Computed properties of SbVC2 (R3m)

The starting structure is that of SiC (F-43m), with Si replaced by equal parts of Sb and V in one ordered arrangement.

We optimised the atoms and lattice with plane-wave PBE+D3(BJ) in our DFT code, keeping the symmetry. We then ran the hybrid HSE03 (our DFT code) on the result. For comparison we relaxed it with r2SCAN+rVV10 (our DFT code) and LDA (VASP).

Computing times, on virtual CPUs of a shared Intel Xeon (Granite Rapids) server
Method | k-points | One run
PBE+D3(BJ) (our DFT code) | 9×9×9 | 26 s on 1 CPU
LDA (VASP) | 9×9×9 | not given
r2SCAN+rVV10 (our DFT code) | 9×9×9 | 35 s on 1 CPU
HSE03 (our DFT code) | 5×5×5 | 2 min on 1 CPU
One run is the wall time to compute the 4-atom cell from scratch, at fixed geometry with those k-points, plus any analysis of its bands, orbitals and charges, which differs between methods.

The formation energy's elemental references include diamond-cubic C.

The crystal is trigonal (R3m). Its primitive cell in JSON:
{"lattice_angstrom": [[1.6358, 2.8333, 0.0], [-1.6358, 2.8333, 0.0], [0.0, -1.8889, 6.8925]], "species": ["C", "C", "V", "Sb"], "fractional": [[0.0296, 0.0296, 0.0889], [0.4764, 0.4764, 0.4291], [0.3819, 0.3819, 0.1458], [0.8621, 0.8621, 0.5862]]}

V has 4 C at 1.93 to 1.95 Å; Sb has 3 C at 2.18 Å.

Method | Band gap (eV) | Formation energy (eV/atom) | Volume per atom (Å³) | Highest TO phonon at Γ (cm⁻¹)
PBE+D3(BJ) | 0.09 | 0.777 | 15.97 | 708
HSE03 | 0.19 | n/a | n/a | n/a
r2SCAN+rVV10 | 0.25 | 0.670 | 16.71 | 733
LDA | 0.15 | 0.849 | 16.03 | 731

The machine-learned potential MACE-MPA-0+D3(BJ) has no result, as it relaxes the parent to another structure.

At 0 K, PBE+D3(BJ) finds it unstable against strain, though LDA finds no imaginary vibration at the zone centre. In PBE+D3(BJ) it is unstable against its elements.